Computed properties of Zr2Zn2Al3In (Fmmm)

This crystal was built from ZrAuAl2 (P4/mmm) by replacing Au by Zn, then replacing 25% of the Al by In in an ordered pattern.

How was it computed?
r2SCAN: meta-GGA DFT, gave the structure
HSE06: hybrid DFT, relaxed for itself
PBEsol: plane-wave DFT, relaxed for itself

Computing times, on virtual CPUs of a shared AMD EPYC server
Method | k-points | One run
r2SCAN | 9×9×9 | 92 s on 1 CPU
PBEsol | 9×9×9 | 50 s on 1 CPU
r2SCAN+SOC | 9×9×9 | 2 min on 8 CPUs
HSE06 | 7×7×7 | 40 s on 6 CPUs
One run is the wall time to compute the 8-atom cell from scratch, at fixed geometry with those k-points, plus any analysis of its bands, orbitals and charges, which differs between methods.

HSE06 tends to make a metal's bands too wide and its moments too large, so a GGA is often nearer to measurement. The density of states is a broadened average over interpolated bands, and can be 20% or more from the value at the Fermi level itself.

Where are the atoms?
The crystal is orthorhombic (Fmmm). Its primitive cell in fractional coordinates:
a, b, c = 5.802, 5.85, 5.802 Å; α, β, γ = 60.3°, 90.05°, 60.3°
In 0 0.5 0
Al 0.5 0.5 0.5
Al 0.5 0 0
Al 0 0 0.5
Zr 0 0 0
Zr 0.5 0 0.5
Zn 0 0.5 0.5
Zn 0.5 0.5 0

What does the calculation predict?
Formation energy (eV/atom): r2SCAN gives −0.453, HSE06 gives −0.461, PBEsol gives −0.431
Volume per atom (Å³): r2SCAN gives 17.56, HSE06 gives 17.66, PBEsol gives 17.24
Bulk modulus (GPa): HSE06 gives 105, PBEsol gives 109
Density of states within 0.4 eV of E_F (states/eV per atom): r2SCAN gives 0.24, HSE06 gives 0.21, PBEsol gives 0.26
Shear modulus (GPa): HSE06 gives 77, PBEsol gives 77
Debye temperature from elasticity (K): HSE06 gives 453, PBEsol gives 452

It has no band gap in r2SCAN, and the states at the Fermi level are mainly Zr d and Al p. It has none in HSE06 either.

What is known of its stability?
At 0 K, r2SCAN finds no imaginary vibration at the zone centre. Its r2SCAN energy of mixing from ZrZnAl2 and ZrZnIn2 in the P4/mmm structure is +25 meV/atom.